Relaxed structures: SiC

The amount of Ir in SiC was varied, by putting it in place of one Si atom in cells of 72, 48 and 32 atoms. In each cell the atoms and the lattice relaxed.

Ir substituting for Si in SiC (P63mc), 2.78% Ir, spin-polarized, relaxed in r2SCAN:
{"group": "P3m1", "cell": {"a": 9.258, "c": 10.112}, "sites": [["C", "1a", 0, 0, 0.197], ["C", "1a", 0, 0, 0.6938], ["C", "1b", "1/3", "2/3", 0.1902], ["C", "1b", "1/3", "2/3", 0.6906], ["C", "1c", "2/3", "1/3", 0.1901], ["C", "1c", "2/3", "1/3", 0.6902], ["C", "3d", 0.111, 0.5555, 0.9402], ["C", "3d", 0.1113, 0.2226, 0.4416], ["C", "3d", 0.1114, 0.5557, 0.4402], ["C", "3d", 0.1198, 0.2397, 0.9367], ["C", "3d", 0.4446, 0.2223, 0.9403], ["C", "3d", 0.4446, 0.2223, 0.44], ["C", "6e", 0, 0.3337, 0.1908], ["C", "6e", 0.3346, 0.0006, 0.6893], ["Ir", "1a", 0, 0, 0.9958], ["Si", "1a", 0, 0, 0.5031], ["Si", "1b", "1/3", "2/3", 0.0022], ["Si", "1b", "1/3", "2/3", 0.5026], ["Si", "1c", "2/3", "1/3", 0.002], ["Si", "1c", "2/3", "1/3", 0.5023], ["Si", "3d", 0.1109, 0.5555, 0.7525], ["Si", "3d", 0.1114, 0.5557, 0.2525], ["Si", "3d", 0.1117, 0.2234, 0.2532], ["Si", "3d", 0.1131, 0.2262, 0.7504], ["Si", "3d", 0.4446, 0.2223, 0.7523], ["Si", "3d", 0.4446, 0.2223, 0.2524], ["Si", "6e", 0.3341, 0.0003, 0.502], ["Si", "6e", 0.3357, 0.0007, 0.0034]]}

Ir substituting for Si in SiC (P63mc), 2.78% Ir, spin-polarized, relaxed in PBEsol:
{"group": "P3m1", "cell": {"a": 9.257, "c": 10.107}, "sites": [["C", "1a", 0, 0, 0.1955], ["C", "1a", 0, 0, 0.6935], ["C", "1b", "1/3", "2/3", 0.1903], ["C", "1b", "1/3", "2/3", 0.6907], ["C", "1c", "2/3", "1/3", 0.1901], ["C", "1c", "2/3", "1/3", 0.6902], ["C", "3d", 0.1111, 0.5555, 0.9403], ["C", "3d", 0.1112, 0.2225, 0.4414], ["C", "3d", 0.1115, 0.5557, 0.4403], ["C", "3d", 0.1193, 0.2385, 0.937], ["C", "3d", 0.4446, 0.2223, 0.4401], ["C", "3d", 0.4447, 0.2223, 0.9403], ["C", "6e", 0, 0.3338, 0.1909], ["C", "6e", 0.3346, 0.0007, 0.6894], ["Ir", "1a", 0, 0, 0.9951], ["Si", "1a", 0, 0, 0.5029], ["Si", "1b", "1/3", "2/3", 0.0022], ["Si", "1b", "1/3", "2/3", 0.5027], ["Si", "1c", "2/3", "1/3", 0.0021], ["Si", "1c", "2/3", "1/3", 0.5023], ["Si", "3d", 0.1109, 0.5555, 0.7526], ["Si", "3d", 0.1114, 0.5557, 0.2525], ["Si", "3d", 0.1116, 0.2233, 0.2529], ["Si", "3d", 0.113, 0.226, 0.7503], ["Si", "3d", 0.4446, 0.2223, 0.7523], ["Si", "3d", 0.4446, 0.2223, 0.2524], ["Si", "6e", 0.334, 0.0003, 0.5019], ["Si", "6e", 0.3358, 0.0009, 0.0036]]}

Ir substituting for Si in SiC (P63mc), 2.78% Ir, spin-polarized, relaxed in r2SCAN+D3(BJ)-ATM:
{"group": "P3m1", "cell": {"a": 9.236, "c": 10.087}, "sites": [["C", "1a", 0, 0, 0.197], ["C", "1a", 0, 0, 0.6939], ["C", "1b", "1/3", "2/3", 0.1902], ["C", "1b", "1/3", "2/3", 0.6907], ["C", "1c", "2/3", "1/3", 0.1901], ["C", "1c", "2/3", "1/3", 0.6902], ["C", "3d", 0.111, 0.5555, 0.9402], ["C", "3d", 0.1113, 0.2226, 0.4416], ["C", "3d", 0.1114, 0.5557, 0.4402], ["C", "3d", 0.1199, 0.2399, 0.9367], ["C", "3d", 0.4446, 0.2223, 0.9403], ["C", "3d", 0.4446, 0.2223, 0.44], ["C", "6e", 0, 0.3337, 0.1908], ["C", "6e", 0.3346, 0.0007, 0.6893], ["Ir", "1a", 0, 0, 0.9956], ["Si", "1a", 0, 0, 0.5031], ["Si", "1b", "1/3", "2/3", 0.0022], ["Si", "1b", "1/3", "2/3", 0.5026], ["Si", "1c", "2/3", "1/3", 0.002], ["Si", "1c", "2/3", "1/3", 0.5023], ["Si", "3d", 0.1109, 0.5554, 0.7525], ["Si", "3d", 0.1114, 0.5557, 0.2525], ["Si", "3d", 0.1117, 0.2234, 0.2532], ["Si", "3d", 0.1131, 0.2262, 0.7503], ["Si", "3d", 0.4446, 0.2223, 0.7523], ["Si", "3d", 0.4446, 0.2223, 0.2524], ["Si", "6e", 0.3341, 0.0003, 0.502], ["Si", "6e", 0.3357, 0.0007, 0.0034]]}

Ir substituting for Si in SiC (P63mc), 4.17% Ir, spin-polarized, relaxed in r2SCAN:
{"group": "R3", "cell": {"a": 10.71, "c": 15.175}, "sites": [["C", "3a", 0, 0, 0.0371], ["C", "3a", 0, 0, 0.3732], ["C", "3a", 0, 0, 0.7026], ["C", "9b", 0.0003, 0.6667, 0.2065], ["C", "9b", 0.0004, 0.5006, 0.3736], ["C", "9b", 0.0008, 0.5003, 0.0394], ["C", "9b", 0.0011, 0.1657, 0.2059], ["C", "9b", 0.1531, 0.4864, 0.5422], ["C", "9b", 0.1662, 0.0012, 0.5396], ["C", "9b", 0.1668, 0.8323, 0.0402], ["Ir", "3a", 0, 0, 0.8362], ["Si", "3a", 0, 0, 0.1642], ["Si", "3a", 0, 0, 0.4985], ["Si", "9b", 0, 0.1659, 0.3314], ["Si", "9b", 0.0002, 0.6667, 0.3317], ["Si", "9b", 0.0002, 0.1698, 0.9995], ["Si", "9b", 0.0031, 0.5018, 0.1644], ["Si", "9b", 0.166, 0.4991, 0.3315], ["Si", "9b", 0.1667, 0.833, 0.1653], ["Si", "9b", 0.1673, 0.8313, 0.8315]]}

Ir substituting for Si in SiC (P63mc), 4.17% Ir, spin-polarized, relaxed in PBEsol:
{"group": "R3", "cell": {"a": 10.707, "c": 15.168}, "sites": [["C", "3a", 0, 0, 0.0367], ["C", "3a", 0, 0, 0.3707], ["C", "3a", 0, 0, 0.7065], ["C", "9b", 0.0004, 0.5007, 0.7068], ["C", "9b", 0.0005, 0.6669, 0.5398], ["C", "9b", 0.0008, 0.5003, 0.3727], ["C", "9b", 0.001, 0.1658, 0.5392], ["C", "9b", 0.1542, 0.4874, 0.8753], ["C", "9b", 0.1662, 0.001, 0.873], ["C", "9b", 0.1667, 0.8322, 0.3735], ["Ir", "3a", 0, 0, 0.1698], ["Si", "3a", 0, 0, 0.4976], ["Si", "3a", 0, 0, 0.8318], ["Si", "9b", 0.0002, 0.1696, 0.3329], ["Si", "9b", 0.0002, 0.6668, 0.665], ["Si", "9b", 0.003, 0.502, 0.4976], ["Si", "9b", 0.166, 0.4992, 0.665], ["Si", "9b", 0.166, 0.0001, 0.6647], ["Si", "9b", 0.1668, 0.3337, 0.4987], ["Si", "9b", 0.167, 0.8311, 0.1647]]}

Ir substituting for Si in SiC (P63mc), 4.17% Ir, spin-polarized, relaxed in r2SCAN+D3(BJ)-ATM:
{"group": "R3", "cell": {"a": 10.685, "c": 15.137}, "sites": [["C", "3a", 0, 0, 0.0371], ["C", "3a", 0, 0, 0.3731], ["C", "3a", 0, 0, 0.7026], ["C", "9b", 0.0003, 0.6667, 0.2065], ["C", "9b", 0.0004, 0.5006, 0.3736], ["C", "9b", 0.0008, 0.5003, 0.0394], ["C", "9b", 0.0011, 0.1657, 0.2059], ["C", "9b", 0.153, 0.4863, 0.5422], ["C", "9b", 0.1662, 0.0012, 0.5396], ["C", "9b", 0.1668, 0.8322, 0.0402], ["Ir", "3a", 0, 0, 0.8364], ["Si", "3a", 0, 0, 0.1642], ["Si", "3a", 0, 0, 0.4985], ["Si", "9b", 0, 0.1659, 0.3314], ["Si", "9b", 0.0002, 0.6667, 0.3317], ["Si", "9b", 0.0002, 0.1698, 0.9995], ["Si", "9b", 0.0032, 0.5018, 0.1644], ["Si", "9b", 0.166, 0.4991, 0.3315], ["Si", "9b", 0.1667, 0.833, 0.1653], ["Si", "9b", 0.1673, 0.8313, 0.8315]]}

Ir substituting for Si in SiC (P63mc), 4.17% Ir, spin-polarized, relaxed in HSE06:
{"group": "R3", "cell": {"a": 10.694, "c": 15.136}, "sites": [["C", "3a", 0, 0, 0.0365], ["C", "3a", 0, 0, 0.3704], ["C", "3a", 0, 0, 0.7064], ["C", "9b", 0.0004, 0.6668, 0.5398], ["C", "9b", 0.0005, 0.5007, 0.7068], ["C", "9b", 0.0008, 0.5003, 0.3727], ["C", "9b", 0.0011, 0.1657, 0.5392], ["C", "9b", 0.1537, 0.487, 0.8753], ["C", "9b", 0.1661, 0.0011, 0.8729], ["C", "9b", 0.1668, 0.8323, 0.3735], ["Ir", "3a", 0, 0, 0.1699], ["Si", "3a", 0, 0, 0.4976], ["Si", "3a", 0, 0, 0.8319], ["Si", "9b", 0.0002, 0.1698, 0.3329], ["Si", "9b", 0.0002, 0.6668, 0.6651], ["Si", "9b", 0.0032, 0.5019, 0.4977], ["Si", "9b", 0.166, 0, 0.6648], ["Si", "9b", 0.166, 0.4991, 0.6649], ["Si", "9b", 0.1668, 0.8331, 0.4987], ["Si", "9b", 0.1672, 0.8312, 0.1648]]}

Ir substituting for Si in SiC (P63mc), 6.25% Ir, spin-polarized, relaxed in r2SCAN:
32
Lattice="0 -5.3915 -5.0677 0 5.3821 -5.0577 6.179 0.0047 5.0627" pbc="T T T"
C 0 1.792 -8.135
Si 0 -1.766 -7.583
Si 1.551 0.885 -7.563
C 3.072 -1.817 -5.668
C 0 -1.619 -5.709
C 1.553 0.912 -5.655
C 0 3.576 -5.65
Ir 0 -3.564 -5.115
Si 1.56 -0.874 -5.034
Si 4.625 -0.936 -5.032
Si 0 1.793 -5.029
Si 3.09 1.796 -5.029
C 3.084 -3.592 -3.141
C 1.547 -0.907 -3.141
C 4.621 -0.9 -3.14
C 0 1.798 -3.096
C 3.095 1.795 -3.136
C 1.558 4.487 -3.135
Si 0 -1.791 -2.502
Si 3.09 -1.806 -2.505
Si 1.566 0.874 -2.524
Si 4.628 0.89 -2.5
Si 3.089 3.581 -2.5
C 4.543 -4.584 -0.641
C 3.107 -1.813 -0.605
C 1.636 0.803 -0.636
C 4.626 0.917 -0.592
Si 1.554 -0.931 0.031
Si 4.619 -0.869 0.028
Si 3.089 1.801 0.034
C 4.632 -0.902 1.922
Si 4.613 0.878 2.538

Ir substituting for Si in SiC (P63mc), 6.25% Ir, spin-polarized, relaxed in PBEsol:
32
Lattice="0 -5.3673 -5.0635 0 5.3662 -5.0623 6.1919 0.0006 5.0629" pbc="T T T"
C 0 1.784 -8.139
Si 0 -1.76 -7.589
Si 1.557 0.888 -7.56
C 3.088 -1.799 -5.669
C 0 -1.651 -5.703
C 1.549 0.909 -5.655
C 0 3.575 -5.655
Ir 0 -3.57 -5.1
Si 1.567 -0.876 -5.032
Si 4.636 -0.919 -5.031
Si 0 1.79 -5.034
Si 3.092 1.797 -5.029
C 3.09 -3.575 -3.138
C 1.549 -0.903 -3.14
C 4.63 -0.895 -3.138
C 0 1.79 -3.106
C 3.102 1.791 -3.138
C 1.562 4.472 -3.138
Si 0 -1.784 -2.503
Si 3.094 -1.794 -2.504
Si 1.57 0.88 -2.527
Si 4.635 0.889 -2.497
Si 3.098 3.572 -2.504
C 4.542 -4.54 -0.639
C 3.104 -1.799 -0.606
C 1.65 0.827 -0.639
C 4.643 0.909 -0.592
Si 1.556 -0.919 0.032
Si 4.625 -0.876 0.031
Si 3.1 1.797 0.034
C 4.643 -0.902 1.923
Si 4.622 0.88 2.536

Ir substituting for Si in SiC (P63mc), 6.25% Ir, spin-polarized, relaxed in r2SCAN+D3(BJ)-ATM:
32
Lattice="0 -5.379 -5.0553 0 5.3694 -5.0452 6.1646 0.0048 5.0503" pbc="T T T"
C 0 1.788 -8.115
Si 0 -1.761 -7.565
Si 1.547 0.883 -7.544
C 3.065 -1.813 -5.654
C 0 -1.615 -5.695
C 1.549 0.91 -5.641
C 0 3.568 -5.636
Ir 0 -3.556 -5.104
Si 1.557 -0.872 -5.022
Si 4.614 -0.934 -5.02
Si 0 1.788 -5.017
Si 3.083 1.792 -5.017
C 3.077 -3.584 -3.133
C 1.544 -0.905 -3.133
C 4.61 -0.897 -3.132
C 0 1.793 -3.087
C 3.088 1.79 -3.128
C 1.554 4.477 -3.127
Si 0 -1.787 -2.496
Si 3.083 -1.802 -2.499
Si 1.563 0.872 -2.518
Si 4.617 0.887 -2.494
Si 3.082 3.572 -2.494
C 4.532 -4.574 -0.64
C 3.099 -1.809 -0.604
C 1.633 0.801 -0.635
C 4.615 0.915 -0.591
Si 1.551 -0.929 0.031
Si 4.607 -0.867 0.028
Si 3.082 1.797 0.034
C 4.621 -0.9 1.917
Si 4.602 0.876 2.532

Ir substituting for Si in SiC (P63mc), 6.25% Ir, spin-polarized, relaxed in HSE06:
32
Lattice="0 -5.3865 -5.0536 0 5.3749 -5.0413 6.1682 0.0058 5.0475" pbc="T T T"
C 0 1.791 -8.122
Si 0 -1.765 -7.561
Si 1.548 0.883 -7.542
C 0 -1.619 -5.687
C 3.067 -1.818 -5.65
C 1.551 0.91 -5.638
C 0 3.568 -5.632
Ir 0 -3.554 -5.11
Si 1.559 -0.872 -5.019
Si 4.617 -0.938 -5.018
Si 0 1.788 -5.013
Si 3.086 1.792 -5.015
C 3.08 -3.589 -3.131
C 1.545 -0.906 -3.129
C 4.613 -0.899 -3.129
C 0 1.795 -3.082
C 3.089 1.792 -3.125
C 1.555 4.482 -3.123
Si 0 -1.79 -2.496
Si 3.085 -1.805 -2.498
Si 1.563 0.871 -2.516
Si 4.621 0.889 -2.495
Si 3.083 3.576 -2.492
C 4.543 -4.58 -0.637
C 3.101 -1.812 -0.602
C 1.625 0.801 -0.631
C 4.618 0.916 -0.59
Si 1.551 -0.933 0.029
Si 4.609 -0.866 0.028
Si 3.083 1.798 0.033
C 4.623 -0.9 1.918
Si 4.605 0.877 2.532
